Orthorhombic MgSnAsP from first principles

MgSnAsP was derived from MgGeP2 (I-42d) by replacing 50% of the P by As in an ordered pattern, then replacing Ge by Sn.

The geometry is from r2SCAN (our DFT code, 500 eV cutoff) under symmetry constraints. Single-point runs followed with the hybrid HSE06 (our DFT code). Values from PBEsol (our DFT code) follow a separate relaxation.

Computing times, on virtual CPUs of a shared AMD EPYC server
Method | k-points | One run
r2SCAN (our DFT code) | 6×6×6 | 1.8 min on 1 CPU
PBEsol (our DFT code) | 6×6×6 | 73 s on 1 CPU
r2SCAN+D3(BJ) (VASP) | 6×6×6 | not given
HSE06 (our DFT code) | 3×3×3 | 64 s on 1 CPU
DD-RSH-CAM (VASP) | 3×3×3 | not given
One run is the wall time to compute the 8-atom cell from scratch, at fixed geometry with those k-points, plus any analysis of its bands, orbitals and charges, which differs between methods. One run of DD-RSH-CAM (VASP) leaves out the run for its permittivity.

The formation energy's elemental references include orthorhombic P.

The crystal is orthorhombic (I212121). Its primitive cell in POSCAR format:
MgSnAsP
1.0
-3.0135 2.9776 5.8581
3.0135 -2.9776 5.8581
3.0135 2.9776 -5.8581
Mg As P Sn
2 2 2 2
Direct
0.7421 0.2421 0.5
0.0079 0.0079 0
0.6305 0.625 0.5055
0.1195 0.125 0.4945
0.375 0.8665 0.9915
0.875 0.3835 0.0085
0.2484 0.7484 0.5
0.5016 0.5016 0

Mg has 2 As at 2.61 and 2 P at 2.55 Å; Sn has 2 As at 2.61 and 2 P at 2.53 Å.

At 0 K, r2SCAN finds no imaginary vibration at the zone centre.

Property | r2SCAN | HSE06 | PBEsol
Band gap (eV) | 1.37 | 1.67 | 0.86
Formation energy (eV/atom) | −0.415 | n/a | −0.281
Volume per atom (Å³) | 26.28 | n/a | 26.11
Mean static permittivity | 11.4 | n/a | n/a
Bulk modulus (GPa) | n/a | n/a | 55
Harmonic-mean electron mass (m_e) | 0.127 | n/a | 0.086

In r2SCAN the gap is direct; the valence edge is mainly P p and As p. AK13 in the program VASP disagrees on the harmonic-mean electron mass, giving 0.278 m_e.